Relaxed structures: CuCo2Ge2

Biaxial strain was applied to CuCo2Ge2 in the (100) plane. Positive strain is tensile. Indices refer to the conventional cell of the ordered crystal (Pmma). The atoms and the rest of the lattice relaxed, so that the only stress is the imposed one.

CuCo2Ge2 (Pmma), -1.6% biaxial strain in the (100) plane, spin-polarized, relaxed in PBE:
{"group": "Pmma", "cell": {"a": 5.073, "b": 3.813, "c": 6.571}, "sites": [["Co", "2d", 0, 0.5, 0.5], ["Co", "2f", 0.25, 0.5, 0.84], ["Cu", "2a", 0, 0, 0], ["Ge", "2e", 0.25, 0, 0.6202], ["Ge", "2f", 0.25, 0.5, 0.1963]]}

CuCo2Ge2 (Pmma), -0.8% biaxial strain in the (100) plane, spin-polarized, relaxed in PBE:
{"group": "Pmma", "cell": {"a": 5.041, "b": 3.844, "c": 6.624}, "sites": [["Co", "2d", 0, 0.5, 0.5], ["Co", "2f", 0.25, 0.5, 0.84], ["Cu", "2a", 0, 0, 0], ["Ge", "2e", 0.25, 0, 0.6206], ["Ge", "2f", 0.25, 0.5, 0.1962]]}

CuCo2Ge2 (Pmma), +0.8% biaxial strain in the (100) plane, spin-polarized, relaxed in PBE:
{"group": "Pmma", "cell": {"a": 4.984, "b": 3.906, "c": 6.731}, "sites": [["Co", "2d", 0, 0.5, 0.5], ["Co", "2f", 0.25, 0.5, 0.8401], ["Cu", "2a", 0, 0, 0], ["Ge", "2e", 0.25, 0, 0.6211], ["Ge", "2f", 0.25, 0.5, 0.1962]]}

CuCo2Ge2 (Pmma), +1.6% biaxial strain in the (100) plane, spin-polarized, relaxed in PBE:
{"group": "Pmma", "cell": {"a": 4.96, "b": 3.937, "c": 6.784}, "sites": [["Co", "2d", 0, 0.5, 0.5], ["Co", "2f", 0.25, 0.5, 0.8402], ["Cu", "2a", 0, 0, 0], ["Ge", "2e", 0.25, 0, 0.6213], ["Ge", "2f", 0.25, 0.5, 0.1963]]}

CuCo2Ge2 (Pmma), +1.6% biaxial strain in the (100) plane, other dimensions held, spin-polarized, relaxed in PBE:
{"group": "Pmma", "cell": {"a": 5.011, "b": 3.937, "c": 6.784}, "sites": [["Co", "2d", 0, 0.5, 0.5], ["Co", "2f", 0.25, 0.5, 0.8402], ["Cu", "2a", 0, 0, 0], ["Ge", "2e", 0.25, 0, 0.6213], ["Ge", "2f", 0.25, 0.5, 0.1963]]}
